Relaxed structures: InGaAlN3

One point defect at a time was put into InGaAlN3: N vacancy (next to 1 Al, 2 Ga and 1 In); In-on-Ga antisite (site 1 of 2); Ga vacancy (site 2 of 2). The perfect cell has 36 atoms. Its lattice was held, and the atoms relaxed.

InGaAlN3 (Cm), relaxed in PBE (VASP):
{"group": "Cm", "cell": {"a": 12.207, "b": 3.29, "c": 7.835, "beta": 104.81}, "sites": [["Al", "2a", 0.2809, 0.5, 0.5569], ["Al", "2a", 0.4445, 0, 0.8845], ["Ga", "2a", 0.0508, 0, 0.6115], ["Ga", "2a", 0.3871, 0, 0.2868], ["In", "2a", 0.1074, 0, 0.2278], ["In", "2a", 0.2273, 0.5, 0.9364], ["N", "2a", 0.0861, 0.5, 0.0491], ["N", "2a", 0.1486, 0.5, 0.6546], ["N", "2a", 0.2707, 0, 0.4235], ["N", "2a", 0.3385, 0, 0.0265], ["N", "2a", 0.4243, 0.5, 0.7413], ["N", "2a", 0.4739, 0.5, 0.3611]]}

A neutral N vacancy (next to 1 Al, 2 Ga and 1 In) in InGaAlN3 (Cm), 36-atom cell, spin-polarized, relaxed in PBE (VASP):
35
Lattice="-2.0076 0 7.5732 -6.1034 -4.9355 -0.0037 6.1034 -4.9355 0.0037" pbc="T T T"
N 4.004 -6.514 0.146
N 4.004 -3.357 0.146
N -2.063 -4.935 0.237
N 0.894 -8.233 0.425
N 0.945 -4.935 0.355
N 0.894 -1.638 0.425
In 0.874 -6.543 1.734
In 0.874 -3.328 1.734
In -5.311 -4.935 1.781
Ga -1.941 -8.16 2.077
Ga -1.941 -1.711 2.077
Ga -1.967 -4.935 2.204
N -1.018 -6.559 2.783
N 4.885 -4.935 2.838
N -1.018 -3.312 2.783
N 2.487 -6.603 3.195
N -3.673 -4.935 3.228
N 2.487 -3.268 3.195
Al 2.986 -4.935 3.932
Al -3.794 -6.59 4.237
Al -3.794 -3.281 4.237
Ga -0.636 -6.624 4.72
Ga -6.598 -4.935 4.69
Ga -0.636 -3.247 4.72
N 0.519 -8.24 4.977
N 0.519 -1.631 4.977
N -2.466 -6.599 5.646
N 3.782 -4.935 5.644
N -2.466 -3.272 5.646
Al -2.495 -8.237 6.72
Al -2.494 -4.935 6.727
In 0.751 -4.935 6.71
Al -2.495 -1.634 6.72
In -5.251 -6.59 7.124
In -5.251 -3.281 7.124

A neutral In-on-Ga antisite (site 1 of 2) in InGaAlN3 (Cm), 36-atom cell, relaxed in PBE (VASP):
36
Lattice="-2.0076 0 7.5732 -6.1034 -4.9355 -0.0037 6.1034 -4.9355 0.0037" pbc="T T T"
N -2.044 -8.233 0.206
N -2.044 -4.928 0.206
N -2.021 -1.645 0.199
N 0.946 -8.229 0.357
N 0.946 -4.933 0.357
N 0.955 -1.645 0.372
In 0.873 -6.581 1.702
In -5.251 -4.935 1.72
In 0.852 -3.291 1.723
Ga -1.962 -8.228 2.151
Ga -1.962 -4.933 2.151
Ga -1.951 -1.645 2.174
N -1.052 -6.581 2.61
N 5.057 -4.932 2.739
N -1.046 -3.294 2.735
N 2.451 -6.581 3.219
N -3.64 -4.948 3.192
N 2.463 -3.278 3.196
Al -3.835 -6.581 4.213
Al 2.347 -4.91 4.217
Al -3.757 -3.316 4.213
Ga -6.705 -4.96 4.631
Ga -0.601 -3.266 4.634
In -0.604 -6.581 4.672
N 0.589 -4.807 4.987
N -5.514 -3.419 4.983
N 0.479 -1.645 4.956
N 3.708 -4.933 5.619
N -2.395 -3.293 5.615
N -2.558 -6.581 5.678
Al -2.488 -8.238 6.716
Al -2.488 -4.924 6.716
Al -2.447 -1.645 6.696
In -5.203 -6.581 7.081
In 0.897 -4.929 7.111
In -5.207 -3.297 7.107

A neutral Ga vacancy (site 2 of 2) in InGaAlN3 (Cm), 36-atom cell, spin-polarized, relaxed in PBE (VASP):
35
Lattice="-2.0076 0 7.5732 -6.1034 -4.9355 -0.0037 6.1034 -4.9355 0.0037" pbc="T T T"
N -2.015 -8.208 0.198
N -2.015 -4.953 0.198
N 0.946 -1.645 0.341
N 0.952 -8.226 0.386
N 0.952 -4.935 0.386
In 0.891 -6.581 1.74
In -5.305 -4.965 1.706
In 0.798 -3.26 1.71
Ga -1.987 -8.195 2.164
Ga -1.987 -4.966 2.164
N -1.031 -6.581 2.739
N 5.115 -4.762 2.795
N -0.989 -3.464 2.792
N -3.677 -4.954 3.188
N 2.426 -3.272 3.191
N 2.296 -6.581 3.365
Al -3.799 -6.581 4.21
Al 2.332 -4.896 4.235
Al -3.771 -3.33 4.232
Ga -0.585 -6.581 4.634
Ga -6.711 -4.941 4.643
Ga -0.608 -3.284 4.647
N 0.509 -8.237 4.981
N 0.509 -4.924 4.981
N 0.494 -1.645 4.959
N -2.407 -6.581 5.607
N 3.725 -4.902 5.606
N -2.379 -3.323 5.602
Al -2.411 -1.645 6.611
Al -2.44 -8.214 6.7
Al -2.44 -4.948 6.7
In -5.204 -6.581 7.081
In 0.894 -4.916 7.137
In -5.21 -3.31 7.133
N 2.073 -6.581 7.503
